Crystal record: LuCdSn (F-43m)

This crystal was modelled from LuAuSn (F-43m) by replacing Au by Cd.

How was it computed?
The geometry is from PBEsol (VASP, 500 eV cutoff) under symmetry constraints. Values from the machine-learned potential SevenNet-0 follow a separate relaxation.

Computing times, on virtual CPUs of a shared server
Method | k-points | One run
PBEsol (VASP) | 10×10×10 | not given
rSCAN (GPAW) | 10×10×10 | 3.5 min on 2 CPUs
SevenNet-0 | n/a | under 1 s on 1 CPU
One run is the wall time to compute the 3-atom cell from scratch, at fixed geometry with those k-points, plus any analysis of its bands, orbitals and charges, which differs between methods.

The plasma energy is the unscreened one, from the bands' slopes on the Fermi surface, which was sampled on a fine grid of its own, and not on the k-mesh. It is not the plasmon's energy, which is shifted by transitions between bands. Among metals that have been measured, Drude fits to optical data mostly come within 10% of such values for simple and noble metals. They are up to about 40% lower for transition metals and their compounds, and lower still for strongly correlated ones. The product ρλ of resistivity and mean free path follows from the Fermi surface alone, which was sampled on a fine grid of its own, and not on the k-mesh. It assumes one mean free path λ for all electrons, and gives neither ρ nor λ by itself. The smaller it is, the less resistivity a thin film's or wire's surfaces add. As a guide to real films it is rough: among metals that have been measured, fits to resistivity against thickness match it for some, and are larger for most, at times tenfold.

Where are the atoms?
The crystal is cubic (F-43m). Its primitive cell in extended XYZ format, in Å:
3
Lattice="0 3.3758 3.3758 3.3758 0 3.3758 3.3758 3.3758 0" pbc="T T T"
Sn 0 0 0
Lu 3.376 3.376 3.376
Cd 1.688 1.688 1.688

What does the calculation predict?
Method | Formation energy (eV/atom) | Volume per atom (Å³) | Drude plasma energy (mean over directions), in eV | Resistivity times mean free path, ρλ (mean over directions), in 10⁻¹⁶ Ω m²
PBEsol | −0.173 | 25.65 | 5.12 | 12.3
SevenNet-0 | −0.283 | 26.91 | n/a | n/a

It has no band gap in PBEsol.

What is known of its stability?
At 0 K, PBEsol finds no imaginary vibration at the zone centre, though SevenNet-0 finds almost no stiffness against one strain.